SnTiSe4 (I-4)

This crystal was derived from SnGeSe4 (I-4; itself made from GeSe2 by substitution) by replacing Ge by Ti.

The geometry is from PBE (VASP, 500 eV cutoff) under symmetry constraints. Single-point runs followed with the hybrid HSEsol (VASP) and r2SCAN+rVV10 (VASP). Values from the machine-learned potential SevenNet-0+D3(BJ) follow a separate relaxation.

Computing times, on virtual CPUs of a shared server
Method | k-points | One run
PBE (VASP) | 5×5×5 | 3 min on 1 CPU
r2SCAN+rVV10 (VASP) | 5×5×5 | 6.3 min on 1 CPU
HSEsol (VASP) | 3×3×3 | 13 min on 1 CPU
SevenNet-0+D3(BJ) | n/a | under 1 s on 1 CPU
One run is the wall time to compute the 6-atom cell from scratch, at fixed geometry with those k-points, plus any analysis of its bands, orbitals and charges, which differs between methods.

The HSEsol k-mesh misses a band edge, which was reached by a step of 0.55 eV along the PBE bands.

{"space_group": "I-4 (No. 82)", "abc_angstrom": [6.019, 6.019, 10.601], "angles": [90, 90, 90], "sites": [["Ti", "2c", 0, 0.5, 0.25], ["Se", "8g", 0.2402, 0.2525, 0.3662], ["Sn", "2a", 0, 0, 0]]}

Ti has 4 Se at 2.41 Å; Sn has 4 Se at 2.58 Å.

Property | Method and value
Band gap (eV) | PBE gives 0.53, HSEsol gives 1.33, r2SCAN+rVV10 gives 0.78
Formation energy (eV/atom) | PBE gives −0.580, SevenNet-0+D3(BJ) gives −0.653
Volume per atom (Å³) | PBE gives 32.01, SevenNet-0+D3(BJ) gives 26.63
Bulk modulus (GPa) | SevenNet-0+D3(BJ) gives 29
Harmonic-mean electron mass (m_e) | PBE gives 0.642, r2SCAN+rVV10 gives 0.625
Harmonic-mean hole mass (m_e) | PBE gives 0.72, r2SCAN+rVV10 gives 0.73

In PBE the gap is indirect; the valence edge is mainly Se p; the conduction edge is mainly Ti d and Se p.

At 0 K, SevenNet-0+D3(BJ) finds no imaginary vibration in a supercell of 48 atoms.